Relaxed structures: ZrWTe8

Biaxial strain was applied to ZrWTe8 in the (001) plane. Positive strain is tensile. The atoms and the rest of the lattice relaxed, so that the only stress is the imposed one.

ZrWTe8 (P422), +1.2% biaxial strain in the (001) plane, relaxed in PBEsol (GPAW):
{"group": "P422", "cell": {"a": 6.54, "c": 6.833}, "sites": [["Te", "8p", 0.1424, 0.3254, 0.2639], ["W", "1b", 0, 0, 0.5], ["Zr", "1a", 0, 0, 0]]}

ZrWTe8 (P422), +2.4% biaxial strain in the (001) plane, relaxed in PBEsol (GPAW):
{"group": "P422", "cell": {"a": 6.617, "c": 6.802}, "sites": [["Te", "8p", 0.1393, 0.324, 0.2638], ["W", "1b", 0, 0, 0.5], ["Zr", "1a", 0, 0, 0]]}

ZrWTe8 (P422), +3.6% biaxial strain in the (001) plane, relaxed in PBEsol (GPAW):
{"group": "P422", "cell": {"a": 6.695, "c": 6.762}, "sites": [["Te", "8p", 0.1363, 0.3224, 0.2637], ["W", "1b", 0, 0, 0.5], ["Zr", "1a", 0, 0, 0]]}

ZrWTe8 (P422), +3.6% biaxial strain in the (001) plane, other dimensions held, relaxed in PBEsol (GPAW):
{"group": "P422", "cell": {"a": 6.695, "c": 6.862}, "sites": [["Te", "8p", 0.1352, 0.321, 0.2641], ["W", "1b", 0, 0, 0.5], ["Zr", "1a", 0, 0, 0]]}
